La2AsSe (C2/c)

This crystal was derived from La2AsSe (Pmmn) by rearranging the As and Se atoms into a pattern of space group C2/c.

Structure relaxed by r2SCAN in our DFT code. Also run on that structure: the hybrid HSE06 (our DFT code). Relaxed separately: PBEsol (our DFT code) and the machine-learned potential PET-OMat-S.

Computing times, on virtual CPUs of a shared AMD EPYC server
Method | k-points | One run
r2SCAN (our DFT code) | 5×5×5 | 2.9 min on 2 CPUs
r2SCAN (VASP) | 5×5×5 | not given
PBEsol (our DFT code) | 5×5×5 | 85 s on 2 CPUs
r2SCAN+SOC (our DFT code) | 5×5×5 | 2.5 min on 8 CPUs
HSE06 (our DFT code) | 5×5×5 | 2.3 min on 16 CPUs
PET-OMat-S | n/a | under 1 s on 1 CPU
One run is the wall time to compute the 16-atom cell from scratch, at fixed geometry with those k-points, plus any analysis of its bands, orbitals and charges, which differs between methods.

HSE06 tends to make a metal's bands too wide and its moments too large, so a GGA is often nearer to measurement. The density of states is a broadened average over interpolated bands, and can be 20% or more from the value at the Fermi level itself.

Property | r2SCAN | HSE06 | PBEsol | PET-OMat-S
Formation energy (eV/atom) | −2.109 | n/a | −1.832 | −1.834
Volume per atom (Å³) | 29.14 | n/a | 27.93 | 29.08
Bulk modulus (GPa) | n/a | n/a | n/a | 66
Density of states within 0.4 eV of E_F (states/eV per atom) | 0.42 | 0.33 | 0.42 | n/a

It has no band gap in r2SCAN, and the states at the Fermi level are mainly La d. It has none in HSE06 either.

At 0 K, PET-OMat-S finds no imaginary vibration in a supercell of 64 atoms.

{"space_group": "C2/c (No. 15)", "abc_angstrom": [8.703, 17.402, 7.535], "angles": [90, 125.19, 90], "sites": [["As", "4e", 0, 0.1884, 0.25], ["Se", "4e", 0, 0.6868, 0.25], ["As", "4e", 0, 0.0634, 0.75], ["Se", "4e", 0, 0.4382, 0.25], ["La", "8f", 0.2538, 0.3125, 0.2575], ["La", "8f", 0.2394, 0.0625, 0.2426]]}